Trigonal AgCoCuBi from first principles

AgCoCuBi was derived from AgAuCuSn (P3m1; itself made from Ag3Sn by substitution) by replacing Sn by Bi, then replacing Au by Co.

How was it computed?
We optimised the atoms and lattice with plane-wave PBEsol in VASP, keeping the symmetry.

Computing times, on virtual CPUs of a shared server
Method | k-points | One run
PBEsol (VASP) | 13×13×4 | 2.4 min on 1 CPU
One run is the wall time to compute the 4-atom cell from scratch, at fixed geometry with those k-points, plus any analysis of its bands, orbitals and charges, which differs between methods.

The cell's proportions changed by 25% as it relaxed. A machine-learned potential finds that this structure, once disturbed, distorts and gains at least 170 meV per atom. The density of states is a broadened average over interpolated bands, and can be 20% or more from the value at the Fermi level itself. The Fermi velocity is from interpolated bands, which at times puts it 10 to 20% too low. Bulk AgCoCuBi was computed with parallel spins. At its relaxed geometry under PBEsol, the lower of two antiparallel starts ends within 15 meV per magnetic atom, so the true order is left open.

Where are the atoms?
The crystal is trigonal, P3m1 (No. 156), with a = 3.306 Å, c = 7.380 Å. Its sites are Cu 1a (0, 0, 0.733); Ag 1b (1/3, 2/3, 0.497); Bi 1b (1/3, 2/3, 0.015); Co 1a (0, 0, 0.255).

What is known of its stability?
In PBEsol it is unstable against its elements.

What does the calculation predict?
Property | PBEsol
Formation energy (eV/atom) | 0.561
Spin moment per atom (μB) | 0.24
Volume per atom (Å³) | 17.46
Density of states at E_F (states/eV per atom) | 0.80
Mean Fermi velocity (10⁵ m/s) | 2.5

It has no band gap in PBEsol, and the states at the Fermi level are mainly Co d. The machine-learned potential MACE-MPA-0 has no result, as it relaxes the crystal to another structure.